TaNbB3 (Amm2)

This crystal was built from Nb2B3 (Cmcm) by making a 1 + 1 superlattice of Nb and Ta (001) planes.

How was it computed?
Structure relaxed by r2SCAN in the program VASP. Relaxed separately: the machine-learned potential PET-OMat-S.

Computing times, on virtual CPUs of a shared Intel Xeon server
Method | k-points | One run
r2SCAN (VASP) | 10×9×9 | not given
r2SCAN (GPAW) | 10×9×9 | 5.4 min on 8 CPUs
r2SCAN-L (VASP) | 10×9×9 | not given
LAK (VASP) | 10×9×9 | not given
PET-OMat-S | n/a | under 1 s on 1 CPU
PBEsol+DMFT (w2dynamics) | 12×10×10 | not given
One run is the wall time to compute the 10-atom cell from scratch, at fixed geometry with those k-points, plus any analysis of its bands, orbitals and charges, which differs between methods. DMFT's k-points and times are for primitive cells, which can have fewer atoms, and one run covers its bands and all the iterations of its loop.

The density of states is a broadened average over interpolated bands, and can be 20% or more from the value at the Fermi level itself.

Where are the atoms?
data_TaNbB3
_symmetry_space_group_name_H-M 'Amm2'
_symmetry_Int_Tables_number 38
_cell_length_a 3.121
_cell_length_b 3.302
_cell_length_c 19.448
_cell_angle_alpha 90
_cell_angle_beta 90
_cell_angle_gamma 90
loop_
_atom_site_label
_atom_site_fract_x
_atom_site_fract_y
_atom_site_fract_z
B1 0.5 0 0.3842
B2 0 0 0.6156
B3 0.5 0 0.4773
B4 0 0 0.5231
B5 0.5 0 0.6652
B6 0 0 0.3342
Ta1 0.5 0 0.069
Nb1 0 0 0.9312
Ta2 0.5 0 0.7976
Nb2 0 0 0.2026

What does the calculation predict?
Property | r2SCAN | PET-OMat-S
Formation energy (eV/atom) | −0.800 | −0.739
Volume per atom (Å³) | 10.02 | 10.14
Bulk modulus (GPa) | n/a | 276
Density of states within 0.4 eV of E_F (states/eV per atom) | 0.26 | n/a

It has no band gap in r2SCAN, and the states at the Fermi level are mainly Nb d and Ta d. Dynamical mean-field theory (PBEsol+DMFT in w2dynamics; U = 3 eV and J = 0.48 eV on Nb d) describes the paramagnet at 600 K. Such results depend on U and J. The paramagnet is a Fermi liquid. It has a mass enhancement of 1.0 and no large unscreened d moment.

What is known of its stability?
At 0 K, PET-OMat-S finds no imaginary vibration in a supercell of 40 atoms.